Computed properties of V2TiReS8 (Pmm2)

V2TiReS8 was modelled from V2TiMoS8 (Pmm2; itself made from MoS2 by substitution) by replacing Mo by Re.

How was it computed?
The geometry is from r2SCAN+D3(BJ) (our DFT code, 500 eV cutoff) under symmetry constraints. Values from the hybrid HSE06+D3(BJ) (our DFT code) and rVV10 (our DFT code) follow a separate relaxation.

Computing times, on virtual CPUs of a shared AMD EPYC server
Method | k-points | One run
r2SCAN+D3(BJ) (our DFT code) | 10×3×6 | 3.1 min on 1 CPU
rVV10 (our DFT code) | 10×3×6 | 2 min on 1 CPU
v2-sregTM (VASP) | 10×3×6 | not given
r2SCAN (our DFT code) | 10×3×6 | 2.4 min on 1 CPU
HISS (our DFT code) | 6×2×3 | 3.3 min on 2 CPUs
HSE06+D3(BJ) (our DFT code) | 10×3×6 | 2.1 min on 8 CPUs
PBEsol+DMFT (w2dynamics) | 12×6×4 | not given
One run is the wall time to compute the 12-atom cell from scratch, at fixed geometry with those k-points, plus any analysis of its bands, orbitals and charges, which differs between methods. DMFT's k-points and times are for primitive cells, which can have fewer atoms, and one run covers its bands and all the iterations of its loop.

r2SCAN+D3(BJ) tends to overstate a metal's moments. The formation energy's elemental references include the S8 molecule. HSE06+D3(BJ) (our DFT code): In tests on layered crystals, this functional made a layer's own lattice about 1% too small, and put the layers about 3% too close. HSE06+D3(BJ) tends to make a metal's bands too wide and its moments too large, so a GGA is often nearer to measurement. The spins were started parallel, and another order may lie lower.

Where are the atoms?
data_V2TiReS8
_symmetry_space_group_name_H-M 'Pmm2'
_symmetry_Int_Tables_number 25
_cell_length_a 3.173
_cell_length_b 12.043
_cell_length_c 5.523
_cell_angle_alpha 90
_cell_angle_beta 90
_cell_angle_gamma 90
loop_
_atom_site_label
_atom_site_fract_x
_atom_site_fract_y
_atom_site_fract_z
S1 0 0.1242 0.3379
S2 0.5 0.3733 0.1613
S3 0.5 0.1236 0.8304
S4 0 0.3774 0.6729
Ti1 0 0.5 0.3256
V1 0.5 0.5 0.8365
V2 0 0 0.6675
Re1 0.5 0 0.1654

What does the calculation predict?
Formation energy (eV/atom): r2SCAN+D3(BJ) gives −1.107, HSE06+D3(BJ) gives −1.128, rVV10 gives −0.995
Spin moment per atom (μB): r2SCAN+D3(BJ) gives 0.10, HSE06+D3(BJ) gives 0.09, rVV10 gives 0.10
Volume per atom (Å³): r2SCAN+D3(BJ) gives 17.59, HSE06+D3(BJ) gives 16.41, rVV10 gives 18.23
Bulk modulus (GPa): r2SCAN+D3(BJ) gives 56, rVV10 gives 53

It has no band gap in r2SCAN+D3(BJ), and the states at the Fermi level are mainly V d and S p. It has none in HSE06+D3(BJ) either. Dynamical mean-field theory (PBEsol+DMFT in w2dynamics; U = 3.7 eV and J = 0.57 eV on Ti d; U = 4.9 eV and J = 0.64 eV on V d; a static U of 3 eV on S p) describes the paramagnet at 600 K. Such results depend on U and J, and some true Mott insulators stay metals. The paramagnet is a metal whose quasiparticles are damped, so its mass enhancement is rough. It has a mass enhancement of 1.5 and no large unscreened d moment.

What is known of its stability?
At 0 K, rVV10 finds no imaginary vibration at the zone centre.